Relaxed structures: Zn2InAl3O8

Shear strain was applied to Zn2InAl3O8 between [1-100] and [0001]. The strain is the decrease of the right angle between them, in hundredths of a radian. Indices refer to the conventional cell of the ordered crystal (R-3m). On the cubic axes of the simpler crystal in which Al and In aren't told apart, [0001] is of the type <111> and [1-100] is of the type <211>. Only the atoms relaxed in the strained cells.

Zn2InAl3O8 (R-3m), +1.2% shear strain between [1-100] and [0001], relaxed in PBEsol (VASP):
{"group": "C2/m", "cell": {"a": 10.043, "b": 5.798, "c": 5.935, "beta": 123.64}, "sites": [["Al", "2b", 0, 0.5, 0], ["Al", "4e", 0.25, 0.25, 0], ["In", "2d", 0, 0.5, 0.5], ["O", "4i", 0.2368, 0.5, 0.213], ["O", "4i", 0.2481, 0, 0.2092], ["O", "8j", 0.0208, 0.2666, 0.7931], ["Zn", "4i", 0.1242, 0, 0.3744]]}

Zn2InAl3O8 (R-3m), +2.4% shear strain between [1-100] and [0001], relaxed in PBEsol (VASP):
{"group": "C2/m", "cell": {"a": 10.044, "b": 5.798, "c": 5.902, "beta": 123.17}, "sites": [["Al", "2b", 0, 0.5, 0], ["Al", "4e", 0.25, 0.25, 0], ["In", "2d", 0, 0.5, 0.5], ["O", "4i", 0.236, 0.5, 0.213], ["O", "4i", 0.2488, 0, 0.2107], ["O", "8j", 0.0217, 0.2658, 0.7939], ["Zn", "4i", 0.1235, 0, 0.3745]]}

Zn2InAl3O8 (R-3m), +3.6% shear strain between [1-100] and [0001], relaxed in PBEsol (VASP):
{"group": "C2/m", "cell": {"a": 10.045, "b": 5.798, "c": 5.869, "beta": 122.7}, "sites": [["Al", "2b", 0, 0.5, 0], ["Al", "4e", 0.25, 0.25, 0], ["In", "2d", 0, 0.5, 0.5], ["O", "4i", 0.2352, 0.5, 0.213], ["O", "4i", 0.2494, 0, 0.2122], ["O", "8j", 0.0225, 0.265, 0.7946], ["Zn", "4i", 0.1229, 0, 0.3745]]}
